Relaxed structures: B7P4AsSb2

One point defect at a time was put into B7P4AsSb2: B vacancy (site 5 of 7); P vacancy (site 2 of 4); Sb vacancy (site 1 of 2). The perfect cell has 28 atoms. Its lattice was held, and the atoms relaxed.

A neutral B vacancy (site 5 of 7) in B7P4AsSb2 (Cm), 28-atom cell, relaxed in r2SCAN:
27
Lattice="0 -6.7377 0 -7.386 -1.6844 0.0179 -4.2574 1.6844 -7.6368" pbc="T T T"
B -4.525 -5.06 -7.572
B -4.473 -1.689 -7.543
P -7.667 0 -6.896
P -7.684 -3.356 -6.843
B -8.69 -5.054 -6.6
B -8.72 -1.661 -6.601
P -5.156 -5.056 -5.745
P -5.157 -1.686 -5.703
B -6.239 -3.384 -5.512
B -6.237 0.012 -5.531
Sb -9.687 -5.166 -4.593
Sb -9.738 -1.51 -4.577
B -3.713 -1.68 -4.361
As -6.919 -6.731 -3.518
As -6.953 -3.373 -3.528
B -8.067 -5.06 -3.057
B -8.077 -1.67 -3.08
P -4.237 -1.7 -2.476
P -4.201 -5.078 -2.383
B -5.275 -6.738 -2.277
B -5.277 -3.4 -2.302
P -1.576 -3.375 -1.315
P -1.588 0.002 -1.345
B -2.709 -5.051 -1.094
B -2.695 -1.689 -1.149
Sb -6.247 -6.757 -0.258
Sb -6.248 -3.365 -0.273

A neutral B vacancy (site 5 of 7) in B7P4AsSb2 (Cm), 28-atom cell, relaxed in PBEsol:
27
Lattice="0 -6.7097 0 -7.3533 -1.6774 0.0188 -4.2375 1.6774 -7.6051" pbc="T T T"
B -4.5 -5.034 -7.542
B -4.458 -1.677 -7.507
P -7.632 -0.003 -6.864
P -7.64 -3.357 -6.818
B -8.658 -5.042 -6.557
B -8.665 -1.672 -6.568
P -5.114 -5.034 -5.714
P -5.138 -1.68 -5.674
B -6.204 -3.373 -5.482
B -6.205 0.012 -5.504
Sb -9.709 -1.549 -4.568
Sb -9.701 -5.151 -4.548
B -3.701 -1.677 -4.341
As -6.898 -6.701 -3.51
As -6.923 -3.361 -3.512
B -8.042 -1.671 -3.067
B -8.044 -5.037 -3.044
P -4.218 -1.679 -2.461
P -4.16 -5.025 -2.397
B -5.239 -6.687 -2.29
B -5.25 -3.374 -2.293
P -1.571 -3.358 -1.309
P -1.582 0.004 -1.345
B -2.69 -5.031 -1.084
B -2.686 -1.678 -1.141
Sb -6.205 -6.717 -0.267
Sb -6.207 -3.35 -0.272

A neutral P vacancy (site 2 of 4) in B7P4AsSb2 (Cm), 28-atom cell, relaxed in r2SCAN (doubtful: the cell, or its vacuum, may be too small for this result):
27
Lattice="0 -6.7377 0 -7.386 -1.6844 0.0179 -4.2574 1.6844 -7.6368" pbc="T T T"
B -4.419 -1.693 -7.529
B -4.277 -5.036 -7.414
P -7.669 -3.3 -6.869
P -7.668 -0.073 -6.864
B -8.621 -5.051 -6.638
B -8.742 -1.688 -6.454
P -5.139 -5.041 -5.73
P -5.102 -1.695 -5.702
B -6.206 -3.357 -5.547
B -6.186 -0.012 -5.548
Sb -9.661 -5.067 -4.64
Sb -9.774 -1.67 -4.46
B -3.71 -5.01 -4.347
B -3.678 -1.726 -4.336
As -6.979 -3.372 -3.581
As -6.873 -6.732 -3.547
B -7.966 -1.661 -3.266
B -8.042 -5.071 -3.121
P -4.286 -4.961 -2.48
P -4.275 -1.779 -2.478
B -5.234 -6.74 -2.276
B -5.427 -3.366 -2.321
P -1.416 -3.379 -1.356
B -3.036 -4.338 -1.068
B -3.03 -2.412 -1.066
Sb -6.2 -6.732 -0.284
Sb -6.245 -3.367 -0.251

A neutral P vacancy (site 2 of 4) in B7P4AsSb2 (Cm), 28-atom cell, relaxed in PBEsol (doubtful: the cell, or its vacuum, may be too small for this result):
27
Lattice="0 -6.7097 0 -7.3533 -1.6774 0.0188 -4.2375 1.6774 -7.6051" pbc="T T T"
B -4.397 -1.687 -7.491
B -4.28 -5.015 -7.41
P -7.634 -3.287 -6.841
P -7.632 -0.072 -6.834
B -8.575 -5.031 -6.611
B -8.7 -1.681 -6.427
P -5.122 -5.02 -5.713
P -5.081 -1.688 -5.674
B -6.18 -3.343 -5.522
B -6.159 -0.012 -5.523
Sb -9.615 -5.047 -4.623
Sb -9.727 -1.661 -4.437
B -3.699 -4.988 -4.339
B -3.663 -1.72 -4.317
As -6.951 -3.355 -3.567
As -6.838 -6.704 -3.53
B -7.938 -1.651 -3.216
B -8.001 -5.051 -3.106
P -4.265 -4.942 -2.474
P -4.254 -1.77 -2.465
B -5.199 -6.711 -2.271
B -5.399 -3.354 -2.311
P -1.401 -3.364 -1.349
B -3.025 -4.319 -1.064
B -3.019 -2.403 -1.059
Sb -6.17 -6.705 -0.286
Sb -6.212 -3.352 -0.249

A neutral Sb vacancy (site 1 of 2) in B7P4AsSb2 (Cm), 28-atom cell, spin-polarized, relaxed in r2SCAN:
27
Lattice="0 -6.7377 0 -7.386 -1.6844 0.0179 -4.2574 1.6844 -7.6368" pbc="T T T"
B -4.586 -1.522 -7.525
B -4.587 1.519 -7.501
P -7.665 -3.379 -6.909
P -7.671 0.01 -6.894
B -8.656 -5.052 -6.693
B -8.673 -1.686 -6.585
P -5.146 -5.058 -5.67
P -5.144 -1.683 -5.687
B -6.24 -3.371 -5.515
B -6.251 -0.001 -5.472
Sb -9.722 -5.054 -4.726
Sb -9.679 -1.682 -4.592
B -3.683 -5.059 -4.354
B -3.683 -1.677 -4.359
As -6.951 -3.374 -3.523
As -6.941 -6.733 -3.402
B -8.103 -5.049 -3.105
B -8.069 -1.69 -3.041
P -4.228 -5.055 -2.452
P -4.249 -1.681 -2.461
B -5.237 -6.731 -2.257
B -5.302 -3.373 -2.29
P -1.575 -3.366 -1.349
P -1.576 -0.002 -1.316
B -2.685 -5.041 -1.139
B -2.712 -1.696 -1.143
Sb -6.179 -3.368 -0.269

A neutral Sb vacancy (site 1 of 2) in B7P4AsSb2 (Cm), 28-atom cell, spin-polarized, relaxed in PBEsol:
27
Lattice="0 -6.7097 0 -7.3533 -1.6774 0.0188 -4.2375 1.6774 -7.6051" pbc="T T T"
B -4.547 -1.558 -7.496
B -4.551 1.556 -7.463
P -7.638 -3.363 -6.898
P -7.638 0.008 -6.878
B -8.649 -5.032 -6.73
B -8.633 -1.678 -6.563
P -5.135 -1.678 -5.668
P -5.13 -5.036 -5.642
B -6.223 -3.362 -5.49
B -6.226 0.004 -5.438
Sb -9.684 -5.033 -4.728
Sb -9.635 -1.675 -4.571
B -3.675 -5.038 -4.331
B -3.679 -1.67 -4.34
As -6.921 -3.359 -3.508
As -6.899 -6.707 -3.367
B -8.065 -5.03 -3.099
B -8.031 -1.682 -3.021
P -4.203 -5.031 -2.432
P -4.22 -1.677 -2.442
B -5.274 -3.358 -2.275
B -5.195 -6.703 -2.184
P -1.561 -3.357 -1.347
P -1.566 0.003 -1.304
B -2.667 -5.015 -1.144
B -2.682 -1.694 -1.139
Sb -6.165 -3.35 -0.263
